Tetragonal Nb3Al4 from first principles

Nb3Al4 was built from Cr3Al4 (I4/mmm) by replacing Cr by Nb.

How was it computed?
Structure relaxed by r2SCAN in the program VASP. Also run on that structure: TASK (VASP). Relaxed separately: PBEsol (VASP) and the machine-learned potential PET-OMat-S.

Computing times, on virtual CPUs of a shared AMD EPYC server
Method | k-points | One run
r2SCAN (VASP) | 11×11×11 | 1.7 min on 4 CPUs
PBEsol (VASP) | 11×11×11 | 1.7 min on 2 CPUs
TASK (VASP) | 11×11×11 | 3 min on 2 CPUs
PET-OMat-S | n/a | under 1 s on 1 CPU
One run is the wall time to compute the 7-atom cell from scratch, at fixed geometry with those k-points, plus any analysis of its bands, orbitals and charges, which differs between methods.

A machine-learned potential finds that this structure, once disturbed, distorts and gains at least 30 meV per atom. TASK is a meta-GGA for band gaps, whose exchange depends strongly on the kinetic energy density, with LDA correlation. The density of states is a broadened average over interpolated bands, and can be 20% or more from the value at the Fermi level itself.

Where are the atoms?
The crystal is tetragonal (I4/mmm). Its primitive cell in extended XYZ format, in Å:
7
Lattice="0 -3.2919 0 -3.2919 0 0 1.6459 -1.6459 -10.8829" pbc="T T T"
Al -1.646 -1.646 -7.721
Al 0 -3.292 -3.162
Al -1.646 -1.646 -1.704
Al 0 -3.292 -9.179
Nb 0 0 0
Nb -1.646 -1.646 -4.75
Nb 0 -3.292 -6.133

What does the calculation predict?
Property | Method and value
Formation energy (eV/atom) | r2SCAN gives −0.141, PBEsol gives −0.110, PET-OMat-S gives −0.110
Volume per atom (Å³) | r2SCAN gives 16.85, PBEsol gives 16.67, PET-OMat-S gives 17.29
Density of states at E_F (states/eV per atom) | r2SCAN gives 0.67, PBEsol gives 0.80, TASK gives 0.60

It has no band gap in r2SCAN, and the states at the Fermi level are mainly Nb d.

What is known of its stability?
At 0 K, PET-OMat-S finds it unstable against strain.